Relaxed structures: Ge4SSe2Te

Hydrostatic pressure was applied to Ge4SSe2Te. The atoms and the lattice relaxed at each pressure.

Ge4SSe2Te (P2/m), unstable to distortion according to a learned potential, relaxed in PBEsol (Quantum ESPRESSO):
{"group": "P2/m", "cell": {"a": 6.849, "b": 3.962, "c": 6.87, "beta": 109.57}, "sites": [["Ge", "2m", 0.2346, 0, 0.2434], ["Ge", "2n", 0.2375, 0.5, 0.7481], ["S", "1c", 0, 0, 0.5], ["Se", "1b", 0, 0.5, 0], ["Se", "1d", 0.5, 0, 0], ["Te", "1h", 0.5, 0.5, 0.5]]}

Ge4SSe2Te (P2/m), unstable to distortion according to a learned potential, relaxed in LDA (VASP):
{"group": "P2/m", "cell": {"a": 6.815, "b": 3.944, "c": 6.836, "beta": 109.58}, "sites": [["Ge", "2m", 0.2346, 0, 0.2429], ["Ge", "2n", 0.2373, 0.5, 0.7481], ["S", "1c", 0, 0, 0.5], ["Se", "1b", 0, 0.5, 0], ["Se", "1d", 0.5, 0, 0], ["Te", "1h", 0.5, 0.5, 0.5]]}

Ge4SSe2Te (P2/m), unstable to distortion according to a learned potential, relaxed in vdW-DF3-opt1 (Quantum ESPRESSO):
{"group": "P2/m", "cell": {"a": 6.899, "b": 3.991, "c": 6.915, "beta": 109.57}, "sites": [["Ge", "2m", 0.2352, 0, 0.2433], ["Ge", "2n", 0.2377, 0.5, 0.7483], ["S", "1c", 0, 0, 0.5], ["Se", "1b", 0, 0.5, 0], ["Se", "1d", 0.5, 0, 0], ["Te", "1h", 0.5, 0.5, 0.5]]}

Ge4SSe2Te (P2/m), at 1.5 GPa, relaxed in r2SCAN (VASP):
{"group": "P2/m", "cell": {"a": 6.867, "b": 3.974, "c": 6.886, "beta": 109.58}, "sites": [["Ge", "2m", 0.2348, 0, 0.2437], ["Ge", "2n", 0.2387, 0.5, 0.7489], ["S", "1c", 0, 0, 0.5], ["Se", "1b", 0, 0.5, 0], ["Se", "1d", 0.5, 0, 0], ["Te", "1h", 0.5, 0.5, 0.5]]}

Ge4SSe2Te (P2/m), at 1.5 GPa, relaxed in PBEsol (Quantum ESPRESSO):
{"group": "P2/m", "cell": {"a": 6.792, "b": 3.937, "c": 6.818, "beta": 109.61}, "sites": [["Ge", "2m", 0.2347, 0, 0.2429], ["Ge", "2n", 0.2371, 0.5, 0.7478], ["S", "1c", 0, 0, 0.5], ["Se", "1b", 0, 0.5, 0], ["Se", "1d", 0.5, 0, 0], ["Te", "1h", 0.5, 0.5, 0.5]]}

Ge4SSe2Te (P2/m), at 1.5 GPa, relaxed in LDA (VASP):
{"group": "P2/m", "cell": {"a": 6.762, "b": 3.919, "c": 6.787, "beta": 109.6}, "sites": [["Ge", "2m", 0.2342, 0, 0.2429], ["Ge", "2n", 0.2373, 0.5, 0.7482], ["S", "1c", 0, 0, 0.5], ["Se", "1b", 0, 0.5, 0], ["Se", "1d", 0.5, 0, 0], ["Te", "1h", 0.5, 0.5, 0.5]]}

Ge4SSe2Te (P2/m), at 1.5 GPa, relaxed in vdW-DF3-opt1 (Quantum ESPRESSO):
{"group": "P2/m", "cell": {"a": 6.846, "b": 3.96, "c": 6.864, "beta": 109.57}, "sites": [["Ge", "2m", 0.2351, 0, 0.2431], ["Ge", "2n", 0.2375, 0.5, 0.7481], ["S", "1c", 0, 0, 0.5], ["Se", "1b", 0, 0.5, 0], ["Se", "1d", 0.5, 0, 0], ["Te", "1h", 0.5, 0.5, 0.5]]}

Ge4SSe2Te (P2/m), at 3 GPa, relaxed in r2SCAN (VASP):
{"group": "P2/m", "cell": {"a": 6.81, "b": 3.949, "c": 6.835, "beta": 109.63}, "sites": [["Ge", "2m", 0.2346, 0, 0.2434], ["Ge", "2n", 0.2385, 0.5, 0.7487], ["S", "1c", 0, 0, 0.5], ["Se", "1b", 0, 0.5, 0], ["Se", "1d", 0.5, 0, 0], ["Te", "1h", 0.5, 0.5, 0.5]]}

Ge4SSe2Te (P2/m), at 3 GPa, relaxed in PBEsol (Quantum ESPRESSO):
{"group": "P2/m", "cell": {"a": 6.736, "b": 3.915, "c": 6.764, "beta": 109.66}, "sites": [["Ge", "2m", 0.2342, 0, 0.2431], ["Ge", "2n", 0.2372, 0.5, 0.748], ["S", "1c", 0, 0, 0.5], ["Se", "1b", 0, 0.5, 0], ["Se", "1d", 0.5, 0, 0], ["Te", "1h", 0.5, 0.5, 0.5]]}

Ge4SSe2Te (P2/m), at 3 GPa, relaxed in LDA (VASP):
{"group": "P2/m", "cell": {"a": 6.712, "b": 3.897, "c": 6.741, "beta": 109.64}, "sites": [["Ge", "2m", 0.234, 0, 0.2428], ["Ge", "2n", 0.2371, 0.5, 0.7482], ["S", "1c", 0, 0, 0.5], ["Se", "1b", 0, 0.5, 0], ["Se", "1d", 0.5, 0, 0], ["Te", "1h", 0.5, 0.5, 0.5]]}

Ge4SSe2Te (P2/m), at 3 GPa, relaxed in vdW-DF3-opt1 (Quantum ESPRESSO):
{"group": "P2/m", "cell": {"a": 6.798, "b": 3.933, "c": 6.82, "beta": 109.57}, "sites": [["Ge", "2m", 0.2349, 0, 0.243], ["Ge", "2n", 0.2374, 0.5, 0.748], ["S", "1c", 0, 0, 0.5], ["Se", "1b", 0, 0.5, 0], ["Se", "1d", 0.5, 0, 0], ["Te", "1h", 0.5, 0.5, 0.5]]}

Ge4SSe2Te (P2/m), at 4.5 GPa, relaxed in r2SCAN (VASP):
{"group": "P2/m", "cell": {"a": 6.759, "b": 3.925, "c": 6.785, "beta": 109.64}, "sites": [["Ge", "2m", 0.2348, 0, 0.2432], ["Ge", "2n", 0.238, 0.5, 0.7484], ["S", "1c", 0, 0, 0.5], ["Se", "1b", 0, 0.5, 0], ["Se", "1d", 0.5, 0, 0], ["Te", "1h", 0.5, 0.5, 0.5]]}

Ge4SSe2Te (P2/m), at 4.5 GPa, relaxed in PBEsol (Quantum ESPRESSO):
{"group": "P2/m", "cell": {"a": 6.692, "b": 3.891, "c": 6.724, "beta": 109.67}, "sites": [["Ge", "2m", 0.234, 0, 0.2431], ["Ge", "2n", 0.237, 0.5, 0.748], ["S", "1c", 0, 0, 0.5], ["Se", "1b", 0, 0.5, 0], ["Se", "1d", 0.5, 0, 0], ["Te", "1h", 0.5, 0.5, 0.5]]}

Ge4SSe2Te (P2/m), at 4.5 GPa, relaxed in LDA (VASP):
{"group": "P2/m", "cell": {"a": 6.67, "b": 3.875, "c": 6.702, "beta": 109.65}, "sites": [["Ge", "2m", 0.2339, 0, 0.2428], ["Ge", "2n", 0.2369, 0.5, 0.7481], ["S", "1c", 0, 0, 0.5], ["Se", "1b", 0, 0.5, 0], ["Se", "1d", 0.5, 0, 0], ["Te", "1h", 0.5, 0.5, 0.5]]}

Ge4SSe2Te (P2/m), at 4.5 GPa, relaxed in vdW-DF3-opt1 (Quantum ESPRESSO):
{"group": "P2/m", "cell": {"a": 6.746, "b": 3.913, "c": 6.772, "beta": 109.64}, "sites": [["Ge", "2m", 0.2348, 0, 0.2427], ["Ge", "2n", 0.2373, 0.5, 0.7478], ["S", "1c", 0, 0, 0.5], ["Se", "1b", 0, 0.5, 0], ["Se", "1d", 0.5, 0, 0], ["Te", "1h", 0.5, 0.5, 0.5]]}

Ge4SSe2Te (P2/m), at 6 GPa, relaxed in r2SCAN (VASP):
{"group": "P2/m", "cell": {"a": 6.715, "b": 3.903, "c": 6.746, "beta": 109.66}, "sites": [["Ge", "2m", 0.2349, 0, 0.2431], ["Ge", "2n", 0.2375, 0.5, 0.7482], ["S", "1c", 0, 0, 0.5], ["Se", "1b", 0, 0.5, 0], ["Se", "1d", 0.5, 0, 0], ["Te", "1h", 0.5, 0.5, 0.5]]}

Ge4SSe2Te (P2/m), at 6 GPa, relaxed in PBEsol (Quantum ESPRESSO):
{"group": "P2/m", "cell": {"a": 6.651, "b": 3.87, "c": 6.688, "beta": 109.68}, "sites": [["Ge", "2m", 0.2339, 0, 0.2431], ["Ge", "2n", 0.2368, 0.5, 0.7479], ["S", "1c", 0, 0, 0.5], ["Se", "1b", 0, 0.5, 0], ["Se", "1d", 0.5, 0, 0], ["Te", "1h", 0.5, 0.5, 0.5]]}

Ge4SSe2Te (P2/m), at 6 GPa, relaxed in LDA (VASP):
{"group": "P2/m", "cell": {"a": 6.631, "b": 3.855, "c": 6.667, "beta": 109.67}, "sites": [["Ge", "2m", 0.2338, 0, 0.2428], ["Ge", "2n", 0.2368, 0.5, 0.7481], ["S", "1c", 0, 0, 0.5], ["Se", "1b", 0, 0.5, 0], ["Se", "1d", 0.5, 0, 0], ["Te", "1h", 0.5, 0.5, 0.5]]}

Ge4SSe2Te (P2/m), at 6 GPa, relaxed in vdW-DF3-opt1 (Quantum ESPRESSO):
{"group": "P2/m", "cell": {"a": 6.699, "b": 3.892, "c": 6.725, "beta": 109.66}, "sites": [["Ge", "2m", 0.2347, 0, 0.2426], ["Ge", "2n", 0.2371, 0.5, 0.7478], ["S", "1c", 0, 0, 0.5], ["Se", "1b", 0, 0.5, 0], ["Se", "1d", 0.5, 0, 0], ["Te", "1h", 0.5, 0.5, 0.5]]}
